Relaxed structures: GaAlN2

One point defect at a time was put into GaAlN2: N vacancy (next to 3 Al and 1 Ga); Ga vacancy; H interstitial. The perfect cell has 36 atoms. Its lattice was held, and the atoms relaxed.

A neutral N vacancy (next to 3 Al and 1 Ga) in GaAlN2 (P3m1), 36-atom cell, spin-polarized, relaxed in PBEsol (VASP):
{"group": "R3m", "cell": {"a": 9.438, "c": 15.287}, "sites": [["Al", "9b", 0.2204, 0.1102, 0.9451], ["Al", "9b", 0.2213, 0.1107, 0.6093], ["Al", "9b", 0.222, 0.4439, 0.9437], ["Ga", "3a", 0, 0, 0.1107], ["Ga", "3a", 0, 0, 0.4432], ["Ga", "3a", 0, 0, 0.7817], ["Ga", "18c", 0.0019, 0.3342, 0.4439], ["N", "3a", 0, 0, 0.2394], ["N", "3a", 0, 0, 0.5711], ["N", "9b", 0.2217, 0.4435, 0.399], ["N", "9b", 0.2219, 0.4438, 0.0678], ["N", "9b", 0.2219, 0.4438, 0.7355], ["N", "18c", 0.0021, 0.3352, 0.5722]]}

A neutral H interstitial in GaAlN2 (P3m1), 36-atom cell, spin-polarized, relaxed in PBEsol (VASP):
37
Lattice="0 5.4492 5.0957 -4.7191 2.7246 -5.0957 -4.7191 -2.7246 5.0957" pbc="T T T"
Al -4.763 2.699 -2.438
N -4.745 2.71 -0.565
Ga -7.866 0.908 -0.401
Ga -4.746 0.892 0.02
Ga -1.547 0.892 0.02
Ga -6.319 3.618 0.02
Ga -3.146 3.633 0.026
Ga -4.72 6.388 0.02
H -7.865 0.909 1.342
N -4.749 0.903 1.966
N -1.543 0.903 1.966
N -6.312 3.61 1.966
N -3.146 3.633 1.998
N -4.709 6.386 1.966
N -7.865 0.908 2.428
Al -3.146 0.036 2.461
Al -6.261 5.431 2.461
Al -4.727 2.72 2.555
Al -1.565 2.72 2.554
Al -3.146 5.459 2.554
Al -6.247 -0.026 2.657
Al -7.865 2.776 2.658
N -3.146 0.075 4.328
N -6.227 5.412 4.328
N -6.266 -0.015 4.531
N -4.732 2.717 4.46
N -1.56 2.717 4.46
N -7.865 2.755 4.531
N -3.146 5.464 4.46
Ga -4.692 0.893 5.115
Ga -3.146 3.633 5.072
Ga -6.291 3.664 5.115
N -4.699 0.885 7.062
N -3.146 3.633 7.052
N -6.302 3.661 7.062
Al -4.75 2.707 7.557
N -4.784 2.687 9.423
